Ba2AuSi (R3m)

The starting structure is a calculated one from the Alexandria database (agm003170006).

Method
We optimised the atoms and lattice with plane-wave r2SCAN in our DFT code, keeping the symmetry. We then ran the hybrid HSE06 (our DFT code) on the result. For comparison we relaxed it with PBEsol (our DFT code) and the machine-learned potential PET-MAD-S 1.6.

Computing times, on virtual CPUs of a shared Intel Xeon server
Method | k-points | One run
r2SCAN (our DFT code) | 10×10×10 | 2.4 min on 1 CPU
r2SCAN (VASP) | 10×10×10 | not given
PBEsol (our DFT code) | 10×10×10 | 1.7 min on 1 CPU
r2SCAN+SOC (our DFT code) | 10×10×10 | 4 min on 2 CPUs
HSE06 (our DFT code) | 10×10×10 | 1.8 min on 12 CPUs
PET-MAD-S 1.6 | n/a | under 1 s on 1 CPU
One run is the wall time to compute the 4-atom cell from scratch, at fixed geometry with those k-points, plus any analysis of its bands, orbitals and charges, which differs between methods.

The Fermi velocity is from interpolated bands, which at times puts it 10 to 20% too low. HSE06 tends to make a metal's bands too wide and its moments too large, so a GGA is often nearer to measurement. The density of states is a broadened average over interpolated bands, and can be 20% or more from the value at the Fermi level itself.

Structure
data_Ba2AuSi
_symmetry_space_group_name_H-M 'R3m'
_symmetry_Int_Tables_number 160
_cell_length_a 4.533
_cell_length_b 4.533
_cell_length_c 26.724
_cell_angle_alpha 90
_cell_angle_beta 90
_cell_angle_gamma 120
loop_
_atom_site_label
_atom_site_fract_x
_atom_site_fract_y
_atom_site_fract_z
Si1 0 0 0.7519
Ba1 0 0 0.0046
Ba2 0 0 0.1655
Au1 0 0 0.4184

Stability
At 0 K, PBEsol finds no imaginary vibration at the zone centre.

Properties
Property | r2SCAN | HSE06 | PBEsol | PET-MAD-S 1.6
Formation energy (eV/atom) | −0.586 | n/a | −0.540 | −0.610
Volume per atom (Å³) | 39.63 | n/a | 37.25 | 39.85
Bulk modulus (GPa) | n/a | n/a | n/a | 18
Density of states at E_F (states/eV per atom) | 0.65 | 0.54 | 0.78 | n/a
Highest phonon at Γ (cm⁻¹) | n/a | n/a | 237 | 216
Mean Fermi velocity (10⁵ m/s) | 3.3 | 3.8 | 3.0 | n/a

It has no band gap in r2SCAN. It has none in HSE06 either.